Trigonal AuAsSTe from first principles

AuAsSTe was derived from CuSbSTe (P3m1; itself made from MgTe by substitution) by replacing Sb by As, then replacing Cu by Au.

How was it computed?
Quantum ESPRESSO relaxed the cell in PBEsol, with GBRV 1.5 ultrasoft PBEsol pseudopotentials, cutoffs of 50 Ry for the orbitals and 400 Ry for the density, and Gaussian smearing of 0.02 eV. That geometry also served for the hybrid HSEsol (VASP). A copy was also relaxed with the machine-learned potential PET-OMAD-S+D3(BJ).

Computing times, on virtual CPUs of a shared server
Method | k-points | One run
PBEsol (Quantum ESPRESSO) | 8×8×5 | 2.8 min on 1 CPU
r2SCAN+D3(BJ) (GPAW) | 8×8×5 | not given
HSEsol (VASP) | 5×5×3 | not given
PET-OMAD-S+D3(BJ) | n/a | under 1 s on 1 CPU
One run is the wall time to compute the 4-atom cell from scratch, at fixed geometry with those k-points, plus any analysis of its bands, orbitals and charges, which differs between methods.

A machine-learned potential finds that this structure, once disturbed, distorts and gains at least 86 meV per atom. The HSEsol k-mesh misses a band edge, which was reached by a step of 0.19 eV along the PBEsol bands. Spin-orbit coupling is left out of the properties listed below, though the crystal holds Te. The formation energy's elemental references include the S8 molecule.

Where are the atoms?
The crystal is trigonal (P3m1). Its primitive cell in fractional coordinates:
a, b, c = 4.396, 4.396, 6.31 Å; α, β, γ = 90°, 90°, 120°
S 0.6667 0.3333 0.8944
Au 0.6667 0.3333 0.5146
As 0.3333 0.6667 0.9605
Te 0.3333 0.6667 0.3705

What does the calculation predict?
Property | Method and value
Band gap (eV) | PBEsol gives 0.05, HSEsol gives 0.50
Formation energy (eV/atom) | PBEsol gives 0.137, PET-OMAD-S+D3(BJ) gives 0.174
Volume per atom (Å³) | PBEsol gives 26.40, PET-OMAD-S+D3(BJ) gives 25.18

What is known of its stability?
At 0 K, PET-OMAD-S+D3(BJ) finds it unstable, with imaginary vibration at the zone centre (down to 53i cm⁻¹). In PBEsol it is unstable against its elements.